LiZnBO3 (P-1)

LiZnBO3 was built from LiCdBO3 (P-1) by replacing Cd by Zn.

We optimised the atoms and lattice with plane-wave r2SCAN in our DFT code, keeping the symmetry. We then ran the hybrid HSE06 (VASP) on the result. For comparison we relaxed it with PBEsol (our DFT code).

Computing times, on virtual CPUs of a shared AMD EPYC server
Method | k-points | One run
r2SCAN (our DFT code) | 6×6×5 | 65 s on 1 CPU
PBEsol (our DFT code) | 6×6×5 | 47 s on 1 CPU
r2SCAN+D3(BJ)-ATM (our DFT code) | 6×6×5 | 37 s on 1 CPU
M06-2X (VASP) | 3×3×3 | not given
HSE06 (VASP) | 3×3×3 | not given
RPA@r2SCAN (VASP) | n/a | not given
HSE06+BSE (VASP) | 6×5×5 | not given
One run is the wall time to compute the 12-atom cell from scratch, at fixed geometry with those k-points, plus any analysis of its bands, orbitals and charges, which differs between methods. The time of a method with +BSE in its name includes its semilocal bands and screening, but not the run whose gap it borrows. The RPA's time for a cell covers about twenty starts of its program, on the primitive cell and several k-meshes, which count as one run.

Property | r2SCAN | HSE06 | PBEsol
Band gap (eV) | 4.36 | 5.67 | 3.71
Formation energy (eV/atom) | −2.256 | n/a | −2.114
Volume per atom (Å³) | 9.87 | n/a | 9.93
Mean static permittivity | 10.4 | n/a | 9.9
Bulk modulus (GPa) | n/a | n/a | 61
Harmonic-mean electron mass (m_e) | 0.520 | n/a | 0.526

In r2SCAN the gap is indirect; the valence edge is mainly O p; the conduction edge is mainly Li s, O s and Zn s. M06-2X typically makes a semiconductor's gap 2.3 eV too wide. The hybrid M06-2X in the program VASP disagrees on the band gap, giving 8.83 eV. Excitons were added by the Bethe-Salpeter equation (HSE06+BSE, in VASP), on PBEsol bands moved rigidly to the gap of HSE06. In tests, such excitons' binding energies lay up to 35% above those of published calculations. The ions are held still. In a polar crystal their screening weakens the real binding, at times severalfold if it is well under 1 eV. The equation's k-mesh and limited bands can put its refractive index 5% off, or 10% near the absorption edge. HSE06's gap is often 1 to 3 eV too narrow in a wide-gap crystal, and about 1 eV in a thin film, which puts the excitons too low by as much, and an index up to 15% too high. In HSE06+BSE, the lowest direct exciton's binding energy is 0.73 eV and the mean refractive index at 589 nm is 1.80. The binding energy counts from the smallest direct gap, and that exciton is dark or weak.

At 0 K, r2SCAN finds no imaginary vibration at the zone centre. The RPA's numerical error is about 5 meV per atom in a crystal with a clear gap and 15 in one without, or at times three times that, so it doesn't resolve smaller differences. In RPA@r2SCAN (VASP), at the r2SCAN geometry, this crystal's formation energy from the elements is −2.319 eV/atom.

data_LiZnBO3
_symmetry_space_group_name_H-M 'P-1'
_symmetry_Int_Tables_number 2
_cell_length_a 5.013
_cell_length_b 5.056
_cell_length_c 6.062
_cell_angle_alpha 90.07
_cell_angle_beta 114.07
_cell_angle_gamma 119.24
loop_
_atom_site_label
_atom_site_fract_x
_atom_site_fract_y
_atom_site_fract_z
Li1 0.9342 0.3701 0.1709
B1 0.3204 0.0768 0.2454
O1 0.1025 0.1077 0.3164
O2 0.2766 0.7882 0.2003
O3 0.5684 0.332 0.2147
Zn1 0.3275 0.2519 0.709

Li has 4 O at 1.88 to 2.01 Å; Zn has 4 O at 1.91 to 2.11 Å; B has 3 O at 1.37 to 1.40 Å.